Relaxed structures: In4Al3Sb7

One point defect at a time was put into In4Al3Sb7: Al vacancy (site 1 of 3); Sb vacancy (site 3 of 7). The perfect cell has 42 atoms. Its lattice was held, and the atoms relaxed.

In4Al3Sb7 (Cm), relaxed in LDA (CP2K):
{"group": "Cm", "cell": {"a": 19.366, "b": 4.47, "c": 10.897, "beta": 111.9}, "sites": [["Al", "2a", 0.217, 0.5, 0.1385], ["Al", "2a", 0.2876, 0, 0.864], ["Al", "2a", 0.4235, 0, 0.2836], ["In", "2a", 0.0015, 0, 0.0068], ["In", "2a", 0.0745, 0.5, 0.7142], ["In", "2a", 0.1409, 0, 0.4229], ["In", "2a", 0.3546, 0.5, 0.5702], ["Sb", "2a", 0.0003, 0, 0.7514], ["Sb", "2a", 0.0632, 0.5, 0.4515], ["Sb", "2a", 0.1515, 0, 0.1742], ["Sb", "2a", 0.2212, 0.5, 0.8978], ["Sb", "2a", 0.2834, 0, 0.6187], ["Sb", "2a", 0.3557, 0.5, 0.3139], ["Sb", "2a", 0.4252, 0, 0.0423]]}

A neutral Al vacancy (site 1 of 3) in In4Al3Sb7 (Cm), 42-atom cell, relaxed in r2SCAN (our DFT code):
41
Lattice="-4.1367 0 10.2454 9.8335 -6.7879 0.0035 9.8335 6.7879 0.0035" pbc="T T T"
Sb 14.968 -2.263 0.783
Sb 5.063 -0.003 1.03
Sb 14.897 2.265 1.034
Al 3.6 -2.263 1.379
Al 13.491 -0.042 1.369
Al 3.658 2.305 1.365
Sb 8.79 2.29 2.533
Sb 8.79 6.761 2.533
Sb 8.827 -2.263 2.587
In 7.179 -4.536 2.934
In 7.179 0.011 2.934
In 7.072 4.525 2.869
Sb 2.69 -2.263 3.904
Sb 12.562 -0.022 3.911
Sb 2.729 2.284 3.908
In 1.084 0.02 4.392
In 10.917 2.243 4.396
In 10.918 -2.263 4.507
Sb 6.28 4.525 5.618
Sb 6.37 -4.514 5.651
Sb 6.37 -0.012 5.651
In 4.689 -2.263 5.925
In 14.473 0.019 6.02
In 4.639 2.243 6.016
Sb 0.008 -0.011 7.032
Sb 9.842 2.273 7.035
Sb 10.068 -2.263 7.229
Al 8.351 4.525 7.325
Al 8.451 -4.487 7.373
Al 8.451 -0.038 7.373
Sb 3.457 -2.263 8.475
Sb 13.083 -0.144 8.487
Sb 3.25 2.407 8.483
Al 2.043 0.024 8.805
Al 11.877 2.238 8.809
Sb 7.344 -4.546 9.818
Sb 7.344 0.021 9.818
Sb 7.305 4.525 9.804
In 15.418 -0.009 10.108
In 5.585 2.272 10.105
In 5.716 -2.263 10.196

A neutral Al vacancy (site 1 of 3) in In4Al3Sb7 (Cm), 42-atom cell, relaxed in PBEsol (our DFT code):
41
Lattice="-4.1025 0 10.1981 9.7674 -6.7632 0.0097 9.7674 6.7632 0.0097" pbc="T T T"
Sb 14.903 -2.254 0.687
Sb 5.029 0 1.028
Sb 14.796 2.254 1.038
Al 3.645 2.31 1.349
Al 3.571 -2.254 1.37
Al 13.412 -0.056 1.359
Sb 8.729 2.287 2.52
Sb 8.729 6.731 2.52
Sb 8.77 -2.254 2.608
In 7.006 4.509 2.836
In 7.128 -4.523 2.932
In 7.128 0.015 2.932
Sb 2.674 -2.254 3.891
Sb 12.492 -0.033 3.903
Sb 2.725 2.287 3.894
In 1.087 0.028 4.366
In 10.854 2.226 4.375
In 10.849 -2.254 4.531
Sb 6.332 -4.502 5.642
Sb 6.332 -0.007 5.642
Sb 6.23 4.509 5.581
In 4.665 -2.254 5.908
In 14.371 0.018 6.028
In 4.603 2.237 6.018
Sb 0.018 -0.006 6.994
Sb 9.785 2.261 7.004
Al 8.422 -4.453 7.349
Sb 10.093 -2.254 7.282
Al 8.422 -0.056 7.349
Al 8.3 4.509 7.281
Sb 3.441 -2.254 8.448
Sb 12.941 -0.221 8.471
Sb 3.173 2.475 8.461
Al 2.045 0.043 8.766
Al 11.812 2.211 8.775
Sb 7.291 -4.535 9.779
Sb 7.291 0.027 9.779
Sb 7.251 4.509 9.752
In 5.531 2.27 10.046
In 15.298 -0.016 10.056
In 5.683 -2.254 10.173

A neutral Al vacancy (site 1 of 3) in In4Al3Sb7 (Cm), 42-atom cell, relaxed in LDA (CP2K):
41
Lattice="-4.0708 0 10.1079 9.6832 -6.7049 0.0061 9.6832 6.7049 0.0061" pbc="T T T"
Sb 14.772 -2.235 0.696
Sb 4.986 0.001 1.016
Sb 14.669 2.234 1.022
Al 13.295 -0.054 1.346
Al 3.612 2.289 1.34
Al 3.544 -2.235 1.358
Sb 8.654 2.265 2.497
Sb 8.654 6.675 2.497
Sb 8.691 -2.235 2.571
In 6.953 4.47 2.816
In 7.066 -4.483 2.904
In 7.066 0.013 2.904
Sb 2.647 -2.235 3.853
Sb 12.377 -0.03 3.863
Sb 2.694 2.265 3.857
In 1.074 0.025 4.33
In 10.757 2.21 4.336
In 10.75 -2.235 4.474
Sb 6.177 4.47 5.533
Sb 6.27 -4.463 5.587
Sb 6.27 -0.006 5.587
In 4.619 -2.235 5.85
In 14.245 0.015 5.961
In 4.562 2.219 5.955
Sb 0.014 -0.006 6.936
Sb 9.697 2.241 6.942
Sb 9.983 -2.235 7.192
Al 8.227 4.47 7.217
Al 8.338 -4.418 7.277
Al 8.338 -0.052 7.277
Sb 3.405 -2.235 8.368
Sb 12.841 -0.207 8.389
Sb 3.158 2.442 8.383
Al 2.026 0.042 8.686
Al 11.709 2.193 8.692
Sb 7.228 -4.494 9.688
Sb 7.228 0.024 9.688
Sb 7.189 4.47 9.666
In 15.171 -0.014 9.966
In 5.488 2.249 9.96
In 5.63 -2.235 10.071

A neutral Sb vacancy (site 3 of 7) in In4Al3Sb7 (Cm), 42-atom cell, relaxed in r2SCAN (our DFT code):
41
Lattice="-4.1367 0 10.2454 9.8335 -6.7879 0.0035 9.8335 6.7879 0.0035" pbc="T T T"
In 9.83 -2.26 0.11
Sb 14.926 -2.26 0.948
Sb 5.112 0.009 1.024
Sb 14.945 2.259 1.028
Al 3.67 -2.26 1.358
Al 13.459 -0.005 1.422
Al 3.626 2.273 1.418
Sb 8.826 -6.761 2.472
Sb 8.826 2.241 2.472
In 7.314 -4.386 2.838
In 7.314 -0.134 2.838
Sb 9.201 -2.26 2.88
In 7.218 4.528 2.864
Sb 12.306 -0.326 3.83
Sb 2.473 2.594 3.827
Sb 2.716 -2.26 3.868
In 1.169 0.101 4.274
In 11.002 2.167 4.278
Sb 6.289 -4.554 5.49
Sb 6.289 0.034 5.49
Sb 6.33 4.528 5.551
In 14.407 -0.04 5.696
In 4.573 2.308 5.692
In 4.693 -2.26 5.92
Sb 0.062 -0.026 6.92
Sb 9.895 2.294 6.924
Al 8.287 -4.687 7.239
In 9.663 -2.26 7.177
Al 8.287 0.167 7.239
Al 8.391 4.528 7.258
Sb 13.322 0.028 8.333
Sb 3.489 2.24 8.329
Sb 3.492 -2.26 8.505
Al 11.952 -2.26 8.768
Al 2.012 0.004 8.786
Al 11.846 2.264 8.79
Sb 7.404 4.528 9.747
Sb 7.403 -4.489 9.752
Sb 7.403 -0.031 9.752
In 15.554 0 10.106
In 5.721 2.268 10.103

A neutral Sb vacancy (site 3 of 7) in In4Al3Sb7 (Cm), 42-atom cell, relaxed in PBEsol (our DFT code):
41
Lattice="-4.1025 0 10.1981 9.7674 -6.7632 0.0097 9.7674 6.7632 0.0097" pbc="T T T"
In 9.79 -2.252 0.138
Sb 14.812 -2.252 0.945
Sb 5.09 0.014 1.051
Sb 14.858 2.246 1.061
Al 3.658 -2.252 1.363
Al 3.587 2.265 1.448
Al 13.354 -0.005 1.457
Sb 8.777 -6.741 2.464
Sb 8.777 2.238 2.464
In 7.3 -4.362 2.845
In 7.3 -0.141 2.845
In 7.162 4.512 2.846
Sb 9.226 -2.252 2.926
Sb 12.131 -0.385 3.822
Sb 2.364 2.644 3.813
Sb 2.714 -2.252 3.868
In 1.188 0.1 4.249
In 10.956 2.16 4.259
Sb 6.235 -4.55 5.464
Sb 6.235 0.047 5.464
Sb 6.264 4.512 5.514
In 14.269 -0.044 5.648
In 4.502 2.304 5.638
In 4.677 -2.252 5.922
Sb 0.075 -0.035 6.876
Sb 9.842 2.295 6.886
In 9.613 -2.252 7.096
Al 8.251 -4.665 7.193
Al 8.251 0.161 7.193
Al 8.33 4.512 7.22
Sb 13.237 0.029 8.295
Sb 3.47 2.231 8.285
Sb 3.483 -2.252 8.501
Al 11.864 -2.252 8.72
Al 2.001 0.008 8.763
Al 11.769 2.252 8.773
Sb 7.375 -4.472 9.707
Sb 7.375 -0.031 9.707
Sb 7.366 4.512 9.71
In 15.459 0.004 10.061
In 5.692 2.256 10.052

A neutral Sb vacancy (site 3 of 7) in In4Al3Sb7 (Cm), 42-atom cell, relaxed in LDA (CP2K):
41
Lattice="-4.0708 0 10.1079 9.6832 -6.7049 0.0061 9.6832 6.7049 0.0061" pbc="T T T"
In 9.707 -2.232 0.134
Sb 14.681 -2.232 0.922
Sb 5.04 0.014 1.036
Sb 14.724 2.227 1.042
Al 3.621 -2.232 1.349
Al 13.234 -0.008 1.434
Al 3.551 2.248 1.428
Sb 8.699 -6.68 2.44
Sb 8.699 2.215 2.44
In 7.223 -4.33 2.823
In 7.223 -0.134 2.823
In 7.1 4.473 2.811
Sb 9.125 -2.232 2.899
Sb 2.687 -2.232 3.831
Sb 12.04 -0.367 3.792
Sb 2.357 2.607 3.786
In 1.164 0.093 4.225
In 10.847 2.148 4.231
Sb 6.186 -4.509 5.424
Sb 6.186 0.045 5.424
Sb 6.21 4.473 5.458
In 14.156 -0.04 5.609
In 4.472 2.28 5.603
In 4.636 -2.232 5.866
Sb 0.064 -0.037 6.825
Sb 9.747 2.278 6.831
In 9.552 -2.232 6.946
Al 8.204 -4.601 7.121
Al 8.204 0.137 7.121
Al 8.253 4.473 7.156
Sb 13.116 0.026 8.222
Sb 3.433 2.215 8.216
Sb 3.45 -2.232 8.424
Al 11.741 -2.232 8.616
Al 1.982 0.007 8.683
Al 11.665 2.233 8.689
Sb 7.308 -4.432 9.61
Sb 7.308 -0.033 9.61
Sb 7.292 4.473 9.622
In 15.325 0.011 9.967
In 5.642 2.23 9.961
